Relaxed structures: CaSO4

Biaxial strain was applied to CaSO4 in the (100) plane. Positive strain is tensile. The atoms and the rest of the lattice relaxed, so that the only stress is the imposed one.

CaSO4 (Cmcm), relaxed in optB88-vdW (SIESTA):
{"group": "Cmcm", "cell": {"a": 6.986, "b": 6.258, "c": 7.047}, "sites": [["Ca", "4c", 0, 0.3485, 0.75], ["O", "8f", 0, 0.2991, 0.0787], ["O", "8g", 0.1745, 0.008, 0.25], ["S", "4c", 0, 0.1525, 0.25]]}

CaSO4 (Cmcm), -0.5% biaxial strain in the (100) plane, relaxed in PBEsol (VASP):
{"group": "Cmcm", "cell": {"a": 7.007, "b": 6.152, "c": 6.968}, "sites": [["Ca", "4c", 0, 0.3522, 0.75], ["O", "8f", 0, 0.2968, 0.0801], ["O", "8g", 0.1707, 0.0086, 0.25], ["S", "4c", 0, 0.1513, 0.25]]}

CaSO4 (Cmcm), -0.5% biaxial strain in the (100) plane, relaxed in optB88-vdW (SIESTA):
{"group": "Cmcm", "cell": {"a": 6.999, "b": 6.227, "c": 7.012}, "sites": [["Ca", "4c", 0, 0.3501, 0.75], ["O", "8f", 0, 0.2983, 0.0781], ["O", "8g", 0.1743, 0.0059, 0.25], ["S", "4c", 0, 0.1507, 0.25]]}

CaSO4 (Cmcm), +0.5% biaxial strain in the (100) plane, relaxed in PBEsol (VASP):
{"group": "Cmcm", "cell": {"a": 6.98, "b": 6.214, "c": 7.038}, "sites": [["Ca", "4c", 0, 0.3496, 0.75], ["O", "8f", 0, 0.2987, 0.0814], ["O", "8g", 0.1711, 0.0129, 0.25], ["S", "4c", 0, 0.1549, 0.25]]}

CaSO4 (Cmcm), +0.5% biaxial strain in the (100) plane, relaxed in optB88-vdW (SIESTA):
{"group": "Cmcm", "cell": {"a": 6.973, "b": 6.29, "c": 7.082}, "sites": [["Ca", "4c", 0, 0.347, 0.75], ["O", "8f", 0, 0.3, 0.0793], ["O", "8g", 0.1747, 0.01, 0.25], ["S", "4c", 0, 0.1542, 0.25]]}

CaSO4 (Cmcm), +1% biaxial strain in the (100) plane, relaxed in PBEsol (VASP):
{"group": "Cmcm", "cell": {"a": 6.969, "b": 6.245, "c": 7.073}, "sites": [["Ca", "4c", 0, 0.3485, 0.75], ["O", "8f", 0, 0.2996, 0.082], ["O", "8g", 0.1713, 0.015, 0.25], ["S", "4c", 0, 0.1566, 0.25]]}

CaSO4 (Cmcm), +1% biaxial strain in the (100) plane, relaxed in optB88-vdW (SIESTA):
{"group": "Cmcm", "cell": {"a": 6.96, "b": 6.321, "c": 7.118}, "sites": [["Ca", "4c", 0, 0.3455, 0.75], ["O", "8f", 0, 0.3007, 0.0798], ["O", "8g", 0.175, 0.012, 0.25], ["S", "4c", 0, 0.1559, 0.25]]}

CaSO4 (Cmcm), +1% biaxial strain in the (100) plane, other dimensions held, relaxed in PBEsol (VASP):
{"group": "Cmcm", "cell": {"a": 6.994, "b": 6.245, "c": 7.073}, "sites": [["Ca", "4c", 0, 0.3486, 0.75], ["O", "8f", 0, 0.2998, 0.0821], ["O", "8g", 0.1708, 0.0152, 0.25], ["S", "4c", 0, 0.1567, 0.25]]}

CaSO4 (Cmcm), +1% biaxial strain in the (100) plane, other dimensions held, relaxed in optB88-vdW (SIESTA):
{"group": "Cmcm", "cell": {"a": 6.986, "b": 6.321, "c": 7.118}, "sites": [["Ca", "4c", 0, 0.3458, 0.75], ["O", "8f", 0, 0.3009, 0.0799], ["O", "8g", 0.1745, 0.0122, 0.25], ["S", "4c", 0, 0.1559, 0.25]]}
